Relaxed structures: Si4GeSn3

A uniaxial stress strained Si4GeSn3 along [001]. Positive strain is tensile. Indices refer to the conventional cell of the ordered crystal (P2). On the tetragonal axes of the simpler crystal in which Ge and Sn aren't told apart, [001] is of the type <100>. The atoms and the rest of the lattice relaxed, so that the only stress is the imposed one.

Si4GeSn3 (P2), relaxed in AM05 (VASP):
{"group": "P2", "cell": {"a": 5.865, "b": 5.922, "c": 5.88, "beta": 90.4}, "sites": [["Ge", "1a", 0, 0.022, 0], ["Si", "1b", 0, 0.4746, 0.5], ["Si", "1d", 0.5, 0.0247, 0.5], ["Si", "2e", 0.2409, 0.2427, 0.265], ["Sn", "1c", 0.5, 0.4755, 0], ["Sn", "2e", 0.243, 0.7589, 0.7369]]}

Si4GeSn3 (P2), relaxed in SOGGA (VASP):
{"group": "P2", "cell": {"a": 5.827, "b": 5.881, "c": 5.839, "beta": 90.44}, "sites": [["Ge", "1a", 0, 0.0224, 0], ["Si", "1b", 0, 0.4751, 0.5], ["Si", "1d", 0.5, 0.0245, 0.5], ["Si", "2e", 0.2405, 0.2425, 0.2644], ["Sn", "1c", 0.5, 0.4743, 0], ["Sn", "2e", 0.2428, 0.7593, 0.7366]]}

Si4GeSn3 (P2), relaxed in r2SCAN+SOC (our DFT code):
{"group": "P2", "cell": {"a": 5.865, "b": 5.92, "c": 5.877, "beta": 90.36}, "sites": [["Ge", "1a", 0, 0.0219, 0], ["Si", "1b", 0, 0.4754, 0.5], ["Si", "1d", 0.5, 0.0237, 0.5], ["Si", "2e", 0.241, 0.2427, 0.264], ["Sn", "1c", 0.5, 0.4759, 0], ["Sn", "2e", 0.2428, 0.7588, 0.7371]]}

Si4GeSn3 (P2), relaxed in HSE06 (our DFT code):
{"group": "P2", "cell": {"a": 5.862, "b": 5.914, "c": 5.872, "beta": 90.36}, "sites": [["Ge", "1a", 0, 0.0217, 0], ["Si", "1b", 0, 0.4759, 0.5], ["Si", "1d", 0.5, 0.0235, 0.5], ["Si", "2e", 0.2412, 0.2429, 0.2641], ["Sn", "1c", 0.5, 0.476, 0], ["Sn", "2e", 0.243, 0.7586, 0.7372]]}

Si4GeSn3 (P2), relaxed in HSE12s (our DFT code):
{"group": "P2", "cell": {"a": 5.858, "b": 5.909, "c": 5.868, "beta": 90.35}, "sites": [["Ge", "1a", 0, 0.0217, 0], ["Si", "1b", 0, 0.476, 0.5], ["Si", "1d", 0.5, 0.0234, 0.5], ["Si", "2e", 0.2412, 0.2429, 0.264], ["Sn", "1c", 0.5, 0.4761, 0], ["Sn", "2e", 0.2429, 0.7586, 0.7372]]}

Si4GeSn3 (P2), -1.2% uniaxial strain along [001], relaxed in r2SCAN (our DFT code):
{"group": "P2", "cell": {"a": 5.808, "b": 5.942, "c": 5.888, "beta": 90.37}, "sites": [["Ge", "1a", 0, 0.9781, 0], ["Si", "1c", 0.5, 0.5244, 0], ["Si", "1d", 0.5, 0.9762, 0.5], ["Si", "2e", 0.2642, 0.7573, 0.2408], ["Sn", "1b", 0, 0.5244, 0.5], ["Sn", "2e", 0.2629, 0.2411, 0.7572]]}

Si4GeSn3 (P2), -1.2% uniaxial strain along [001], relaxed in PBEsol (our DFT code):
{"group": "P2", "cell": {"a": 5.792, "b": 5.925, "c": 5.871, "beta": 90.41}, "sites": [["Ge", "1a", 0, 0.9778, 0], ["Si", "1c", 0.5, 0.5247, 0], ["Si", "1d", 0.5, 0.9757, 0.5], ["Si", "2e", 0.2646, 0.7574, 0.2406], ["Sn", "1b", 0, 0.5252, 0.5], ["Sn", "2e", 0.2633, 0.2409, 0.7571]]}

Si4GeSn3 (P2), -1.2% uniaxial strain along [001], relaxed in AM05 (VASP):
{"group": "P2", "cell": {"a": 5.81, "b": 5.943, "c": 5.887, "beta": 90.41}, "sites": [["Ge", "1a", 0, 0.978, 0], ["Si", "1c", 0.5, 0.5254, 0], ["Si", "1d", 0.5, 0.9752, 0.5], ["Si", "2e", 0.2651, 0.7573, 0.2408], ["Sn", "1b", 0, 0.5246, 0.5], ["Sn", "2e", 0.2631, 0.2411, 0.757]]}

Si4GeSn3 (P2), -1.2% uniaxial strain along [001], relaxed in SOGGA (VASP):
{"group": "P2", "cell": {"a": 5.769, "b": 5.903, "c": 5.85, "beta": 90.45}, "sites": [["Ge", "1a", 0, 0.9777, 0], ["Si", "1c", 0.5, 0.5248, 0], ["Si", "1d", 0.5, 0.9753, 0.5], ["Si", "2e", 0.2645, 0.7575, 0.2403], ["Sn", "1b", 0, 0.5258, 0.5], ["Sn", "2e", 0.2635, 0.2406, 0.7571]]}

Si4GeSn3 (P2), -1.2% uniaxial strain along [001], relaxed in r2SCAN+SOC (our DFT code):
{"group": "P2", "cell": {"a": 5.806, "b": 5.941, "c": 5.887, "beta": 90.36}, "sites": [["Ge", "1a", 0, 0.9781, 0], ["Si", "1c", 0.5, 0.5245, 0], ["Si", "1d", 0.5, 0.9762, 0.5], ["Si", "2e", 0.2641, 0.7573, 0.2409], ["Sn", "1b", 0, 0.5242, 0.5], ["Sn", "2e", 0.2629, 0.2412, 0.7572]]}

Si4GeSn3 (P2), -1.2% uniaxial strain along [001], relaxed in HSE06 (our DFT code):
{"group": "P2", "cell": {"a": 5.802, "b": 5.934, "c": 5.883, "beta": 90.36}, "sites": [["Ge", "1a", 0, 0.9782, 0], ["Si", "1c", 0.5, 0.524, 0], ["Si", "1d", 0.5, 0.9765, 0.5], ["Si", "2e", 0.2642, 0.7572, 0.2411], ["Sn", "1b", 0, 0.5241, 0.5], ["Sn", "2e", 0.2629, 0.2414, 0.757]]}

Si4GeSn3 (P2), -1.2% uniaxial strain along [001], relaxed in HSE12s (our DFT code):
{"group": "P2", "cell": {"a": 5.797, "b": 5.929, "c": 5.879, "beta": 90.36}, "sites": [["Ge", "1a", 0, 0.9783, 0], ["Si", "1c", 0.5, 0.524, 0], ["Si", "1d", 0.5, 0.9766, 0.5], ["Si", "2e", 0.2641, 0.7572, 0.2411], ["Sn", "1b", 0, 0.524, 0.5], ["Sn", "2e", 0.2629, 0.2414, 0.757]]}

Si4GeSn3 (P2), +1.2% uniaxial strain along [001], relaxed in r2SCAN (our DFT code):
{"group": "P2", "cell": {"a": 5.846, "b": 5.903, "c": 5.949, "beta": 90.35}, "sites": [["Ge", "1a", 0, 0.0219, 0], ["Si", "1b", 0, 0.4754, 0.5], ["Si", "1d", 0.5, 0.0237, 0.5], ["Si", "2e", 0.2411, 0.2428, 0.264], ["Sn", "1c", 0.5, 0.4759, 0], ["Sn", "2e", 0.2428, 0.7588, 0.7372]]}

Si4GeSn3 (P2), +1.2% uniaxial strain along [001], relaxed in PBEsol (our DFT code):
{"group": "P2", "cell": {"a": 5.828, "b": 5.882, "c": 5.933, "beta": 90.38}, "sites": [["Ge", "1a", 0, 0.0223, 0], ["Si", "1b", 0, 0.4751, 0.5], ["Si", "1d", 0.5, 0.0242, 0.5], ["Si", "2e", 0.2409, 0.2427, 0.2644], ["Sn", "1c", 0.5, 0.4751, 0], ["Sn", "2e", 0.2428, 0.759, 0.7368]]}

Si4GeSn3 (P2), +1.2% uniaxial strain along [001], relaxed in AM05 (VASP):
{"group": "P2", "cell": {"a": 5.844, "b": 5.901, "c": 5.951, "beta": 90.39}, "sites": [["Ge", "1a", 0, 0.022, 0], ["Si", "1b", 0, 0.4745, 0.5], ["Si", "1d", 0.5, 0.0247, 0.5], ["Si", "2e", 0.2411, 0.2428, 0.265], ["Sn", "1c", 0.5, 0.4757, 0], ["Sn", "2e", 0.2429, 0.7588, 0.737]]}

Si4GeSn3 (P2), +1.2% uniaxial strain along [001], relaxed in SOGGA (VASP):
{"group": "P2", "cell": {"a": 5.806, "b": 5.859, "c": 5.909, "beta": 90.42}, "sites": [["Ge", "1a", 0, 0.0225, 0], ["Si", "1b", 0, 0.475, 0.5], ["Si", "1d", 0.5, 0.0245, 0.5], ["Si", "2e", 0.2406, 0.2425, 0.2643], ["Sn", "1c", 0.5, 0.4745, 0], ["Sn", "2e", 0.2427, 0.7592, 0.7367]]}

Si4GeSn3 (P2), +1.2% uniaxial strain along [001], relaxed in r2SCAN+SOC (our DFT code):
{"group": "P2", "cell": {"a": 5.845, "b": 5.901, "c": 5.948, "beta": 90.35}, "sites": [["Ge", "1a", 0, 0.0218, 0], ["Si", "1b", 0, 0.4754, 0.5], ["Si", "1d", 0.5, 0.0237, 0.5], ["Si", "2e", 0.2411, 0.2428, 0.264], ["Sn", "1c", 0.5, 0.476, 0], ["Sn", "2e", 0.2428, 0.7588, 0.7372]]}

Si4GeSn3 (P2), +1.2% uniaxial strain along [001], relaxed in HSE06 (our DFT code):
{"group": "P2", "cell": {"a": 5.842, "b": 5.895, "c": 5.943, "beta": 90.35}, "sites": [["Ge", "1a", 0, 0.0216, 0], ["Si", "1b", 0, 0.4759, 0.5], ["Si", "1d", 0.5, 0.0234, 0.5], ["Si", "2e", 0.2413, 0.2429, 0.264], ["Sn", "1c", 0.5, 0.4761, 0], ["Sn", "2e", 0.243, 0.7586, 0.7372]]}

Si4GeSn3 (P2), +1.2% uniaxial strain along [001], relaxed in HSE12s (our DFT code):
{"group": "P2", "cell": {"a": 5.838, "b": 5.89, "c": 5.938, "beta": 90.35}, "sites": [["Ge", "1a", 0, 0.0216, 0], ["Si", "1b", 0, 0.4759, 0.5], ["Si", "1d", 0.5, 0.0234, 0.5], ["Si", "2e", 0.2413, 0.2429, 0.264], ["Sn", "1c", 0.5, 0.4762, 0], ["Sn", "2e", 0.2429, 0.7585, 0.7372]]}

Si4GeSn3 (P2), +2.4% uniaxial strain along [001], relaxed in r2SCAN (our DFT code):
{"group": "P2", "cell": {"a": 5.827, "b": 5.885, "c": 6.02, "beta": 90.33}, "sites": [["Ge", "1a", 0, 0.0218, 0], ["Si", "1b", 0, 0.4754, 0.5], ["Si", "1d", 0.5, 0.0237, 0.5], ["Si", "2e", 0.2412, 0.2428, 0.264], ["Sn", "1c", 0.5, 0.476, 0], ["Sn", "2e", 0.2428, 0.7587, 0.7372]]}

Si4GeSn3 (P2), +2.4% uniaxial strain along [001], relaxed in PBEsol (our DFT code):
{"group": "P2", "cell": {"a": 5.808, "b": 5.861, "c": 6.003, "beta": 90.37}, "sites": [["Ge", "1a", 0, 0.0223, 0], ["Si", "1b", 0, 0.475, 0.5], ["Si", "1d", 0.5, 0.0243, 0.5], ["Si", "2e", 0.241, 0.2427, 0.2643], ["Sn", "1c", 0.5, 0.4752, 0], ["Sn", "2e", 0.2427, 0.7589, 0.7368]]}

Si4GeSn3 (P2), +2.4% uniaxial strain along [001], relaxed in AM05 (VASP):
{"group": "P2", "cell": {"a": 5.824, "b": 5.881, "c": 6.022, "beta": 90.37}, "sites": [["Ge", "1a", 0, 0.022, 0], ["Si", "1b", 0, 0.4745, 0.5], ["Si", "1d", 0.5, 0.0247, 0.5], ["Si", "2e", 0.2412, 0.2428, 0.2649], ["Sn", "1c", 0.5, 0.4758, 0], ["Sn", "2e", 0.2429, 0.7587, 0.737]]}

Si4GeSn3 (P2), +2.4% uniaxial strain along [001], relaxed in SOGGA (VASP):
{"group": "P2", "cell": {"a": 5.785, "b": 5.838, "c": 5.979, "beta": 90.4}, "sites": [["Ge", "1a", 0, 0.0225, 0], ["Si", "1b", 0, 0.4748, 0.5], ["Si", "1d", 0.5, 0.0246, 0.5], ["Si", "2e", 0.2408, 0.2425, 0.2642], ["Sn", "1c", 0.5, 0.4747, 0], ["Sn", "2e", 0.2426, 0.7592, 0.7366]]}

Si4GeSn3 (P2), +2.4% uniaxial strain along [001], relaxed in r2SCAN+SOC (our DFT code):
{"group": "P2", "cell": {"a": 5.826, "b": 5.883, "c": 6.018, "beta": 90.35}, "sites": [["Ge", "1a", 0, 0.0218, 0], ["Si", "1b", 0, 0.4753, 0.5], ["Si", "1d", 0.5, 0.0237, 0.5], ["Si", "2e", 0.2413, 0.2429, 0.2639], ["Sn", "1c", 0.5, 0.4761, 0], ["Sn", "2e", 0.2428, 0.7587, 0.7372]]}

Si4GeSn3 (P2), +2.4% uniaxial strain along [001], relaxed in HSE06 (our DFT code):
{"group": "P2", "cell": {"a": 5.823, "b": 5.876, "c": 6.013, "beta": 90.35}, "sites": [["Ge", "1a", 0, 0.0215, 0], ["Si", "1b", 0, 0.4758, 0.5], ["Si", "1d", 0.5, 0.0234, 0.5], ["Si", "2e", 0.2414, 0.243, 0.264], ["Sn", "1c", 0.5, 0.4762, 0], ["Sn", "2e", 0.243, 0.7585, 0.7372]]}

Si4GeSn3 (P2), +2.4% uniaxial strain along [001], relaxed in HSE12s (our DFT code):
{"group": "P2", "cell": {"a": 5.819, "b": 5.872, "c": 6.008, "beta": 90.35}, "sites": [["Ge", "1a", 0, 0.0215, 0], ["Si", "1b", 0, 0.4759, 0.5], ["Si", "1d", 0.5, 0.0233, 0.5], ["Si", "2e", 0.2414, 0.243, 0.2639], ["Sn", "1c", 0.5, 0.4763, 0], ["Sn", "2e", 0.2429, 0.7585, 0.7372]]}

Si4GeSn3 (P2), +2.4% uniaxial strain along [001], other dimensions held, relaxed in r2SCAN (our DFT code):
{"group": "P2", "cell": {"a": 5.867, "b": 5.922, "c": 6.02, "beta": 90.37}, "sites": [["Ge", "1a", 0, 0.0216, 0], ["Si", "1b", 0, 0.4755, 0.5], ["Si", "1d", 0.5, 0.0235, 0.5], ["Si", "2e", 0.2413, 0.2429, 0.264], ["Sn", "1c", 0.5, 0.4762, 0], ["Sn", "2e", 0.2429, 0.7587, 0.7373]]}

Si4GeSn3 (P2), +2.4% uniaxial strain along [001], other dimensions held, relaxed in PBEsol (our DFT code):
{"group": "P2", "cell": {"a": 5.849, "b": 5.903, "c": 6.003, "beta": 90.41}, "sites": [["Ge", "1a", 0, 0.022, 0], ["Si", "1b", 0, 0.4752, 0.5], ["Si", "1d", 0.5, 0.0239, 0.5], ["Si", "2e", 0.2412, 0.2428, 0.2643], ["Sn", "1c", 0.5, 0.4754, 0], ["Sn", "2e", 0.2428, 0.7589, 0.737]]}

Si4GeSn3 (P2), +2.4% uniaxial strain along [001], other dimensions held, relaxed in AM05 (VASP):
{"group": "P2", "cell": {"a": 5.865, "b": 5.922, "c": 6.022, "beta": 90.41}, "sites": [["Ge", "1a", 0, 0.0218, 0], ["Si", "1b", 0, 0.4746, 0.5], ["Si", "1d", 0.5, 0.0244, 0.5], ["Si", "2e", 0.2413, 0.2429, 0.2649], ["Sn", "1c", 0.5, 0.476, 0], ["Sn", "2e", 0.243, 0.7587, 0.7371]]}

Si4GeSn3 (P2), +2.4% uniaxial strain along [001], other dimensions held, relaxed in SOGGA (VASP):
{"group": "P2", "cell": {"a": 5.827, "b": 5.881, "c": 5.979, "beta": 90.45}, "sites": [["Ge", "1a", 0, 0.0222, 0], ["Si", "1b", 0, 0.475, 0.5], ["Si", "1d", 0.5, 0.0242, 0.5], ["Si", "2e", 0.2409, 0.2427, 0.2642], ["Sn", "1c", 0.5, 0.4749, 0], ["Sn", "2e", 0.2427, 0.7591, 0.7367]]}

Si4GeSn3 (P2), +2.4% uniaxial strain along [001], other dimensions held, relaxed in r2SCAN+SOC (our DFT code):
{"group": "P2", "cell": {"a": 5.865, "b": 5.92, "c": 6.018, "beta": 90.37}, "sites": [["Ge", "1a", 0, 0.0215, 0], ["Si", "1b", 0, 0.4755, 0.5], ["Si", "1d", 0.5, 0.0234, 0.5], ["Si", "2e", 0.2414, 0.243, 0.2639], ["Sn", "1c", 0.5, 0.4763, 0], ["Sn", "2e", 0.2428, 0.7587, 0.7373]]}

Si4GeSn3 (P2), +2.4% uniaxial strain along [001], other dimensions held, relaxed in HSE06 (our DFT code):
{"group": "P2", "cell": {"a": 5.862, "b": 5.914, "c": 6.013, "beta": 90.37}, "sites": [["Ge", "1a", 0, 0.0214, 0], ["Si", "1b", 0, 0.476, 0.5], ["Si", "1d", 0.5, 0.0232, 0.5], ["Si", "2e", 0.2415, 0.2431, 0.2639], ["Sn", "1c", 0.5, 0.4764, 0], ["Sn", "2e", 0.243, 0.7584, 0.7373]]}

Si4GeSn3 (P2), +2.4% uniaxial strain along [001], other dimensions held, relaxed in HSE12s (our DFT code):
{"group": "P2", "cell": {"a": 5.858, "b": 5.909, "c": 6.008, "beta": 90.37}, "sites": [["Ge", "1a", 0, 0.0213, 0], ["Si", "1b", 0, 0.476, 0.5], ["Si", "1d", 0.5, 0.0231, 0.5], ["Si", "2e", 0.2416, 0.2431, 0.2639], ["Sn", "1c", 0.5, 0.4765, 0], ["Sn", "2e", 0.243, 0.7584, 0.7374]]}
